Relaxed structures: GeSi5C6

In GeSi5C6, one C atom in 24 (site 6 of 6) was replaced by B, N or P. All runs used one cell of 48 atoms, in which the atoms and the lattice relaxed.

B substituting for C (site 6 of 6) in GeSi5C6 (P3m1), 1 in 24, relaxed in PBE (VASP):
{"group": "P3m1", "cell": {"a": 6.253, "c": 15.394}, "sites": [["B", "1a", 0, 0, 0.0396], ["C", "1a", 0, 0, 0.7071], ["C", "1b", "1/3", "2/3", 0.379], ["C", "1b", "1/3", "2/3", 0.8709], ["C", "1c", "2/3", "1/3", 0.2136], ["C", "1c", "2/3", "1/3", 0.5424], ["C", "3d", 0.0004, 0.5002, 0.7062], ["C", "3d", 0.0008, 0.5004, 0.0365], ["C", "3d", 0.1664, 0.3328, 0.5426], ["C", "3d", 0.168, 0.3359, 0.2159], ["C", "3d", 0.3336, 0.1668, 0.3775], ["C", "3d", 0.3361, 0.168, 0.87], ["Ge", "1a", 0, 0, 0.1691], ["Ge", "3d", 0.0006, 0.5003, 0.1671], ["Si", "1a", 0, 0, 0.8309], ["Si", "1b", "1/3", "2/3", 0.5022], ["Si", "1b", "1/3", "2/3", 0.9952], ["Si", "1c", "2/3", "1/3", 0.3367], ["Si", "1c", "2/3", "1/3", 0.6658], ["Si", "3d", 0, 0.5, 0.8294], ["Si", "3d", 0.1665, 0.3329, 0.6659], ["Si", "3d", 0.1674, 0.3348, 0.3378], ["Si", "3d", 0.3335, 0.1668, 0.5015], ["Si", "3d", 0.3385, 0.1692, 0.9938]]}

N substituting for C (site 6 of 6) in GeSi5C6 (P3m1), 1 in 24, spin-polarized, relaxed in PBE (VASP):
{"group": "P3m1", "cell": {"a": 6.235, "c": 15.326}, "sites": [["C", "1a", 0, 0, 0.7066], ["C", "1b", "1/3", "2/3", 0.3765], ["C", "1b", "1/3", "2/3", 0.8723], ["C", "1c", "2/3", "1/3", 0.2136], ["C", "1c", "2/3", "1/3", 0.5424], ["C", "3d", 0.0002, 0.5001, 0.7071], ["C", "3d", 0.0005, 0.5002, 0.037], ["C", "3d", 0.1668, 0.3337, 0.5422], ["C", "3d", 0.1668, 0.3337, 0.2133], ["C", "3d", 0.3323, 0.1662, 0.8719], ["C", "3d", 0.3335, 0.1667, 0.377], ["Ge", "1a", 0, 0, 0.1709], ["Ge", "3d", 0.0002, 0.5001, 0.1673], ["N", "1a", 0, 0, 0.0344], ["Si", "1a", 0, 0, 0.8297], ["Si", "1b", "1/3", "2/3", 0.5012], ["Si", "1b", "1/3", "2/3", 0.9963], ["Si", "1c", "2/3", "1/3", 0.3368], ["Si", "1c", "2/3", "1/3", 0.6663], ["Si", "3d", 0.0008, 0.5004, 0.8305], ["Si", "3d", 0.1663, 0.3326, 0.337], ["Si", "3d", 0.1665, 0.3331, 0.6662], ["Si", "3d", 0.3338, 0.1669, 0.5017], ["Si", "3d", 0.3402, 0.1701, 0.9946]]}

P substituting for C (site 6 of 6) in GeSi5C6 (P3m1), 1 in 24, spin-polarized, relaxed in PBE (VASP):
{"group": "P3m1", "cell": {"a": 6.293, "c": 15.452}, "sites": [["C", "1a", 0, 0, 0.7062], ["C", "1b", "1/3", "2/3", 0.3805], ["C", "1b", "1/3", "2/3", 0.8704], ["C", "1c", "2/3", "1/3", 0.2139], ["C", "1c", "2/3", "1/3", 0.5423], ["C", "3d", 0.0008, 0.5004, 0.7049], ["C", "3d", 0.0037, 0.5018, 0.0369], ["C", "3d", 0.1663, 0.3326, 0.5423], ["C", "3d", 0.1699, 0.3398, 0.2177], ["C", "3d", 0.3339, 0.167, 0.378], ["C", "3d", 0.3367, 0.1684, 0.8677], ["Ge", "1a", 0, 0, 0.1848], ["Ge", "3d", 0.0005, 0.5003, 0.1681], ["P", "1a", 0, 0, 0.0386], ["Si", "1a", 0, 0, 0.8292], ["Si", "1b", "1/3", "2/3", 0.5035], ["Si", "1b", "1/3", "2/3", 0.9949], ["Si", "1c", "2/3", "1/3", 0.3374], ["Si", "1c", "2/3", "1/3", 0.6653], ["Si", "3d", 0.0015, 0.5008, 0.8271], ["Si", "3d", 0.1661, 0.3322, 0.6653], ["Si", "3d", 0.1683, 0.3365, 0.3401], ["Si", "3d", 0.3339, 0.167, 0.5021], ["Si", "3d", 0.3743, 0.1871, 0.9891]]}
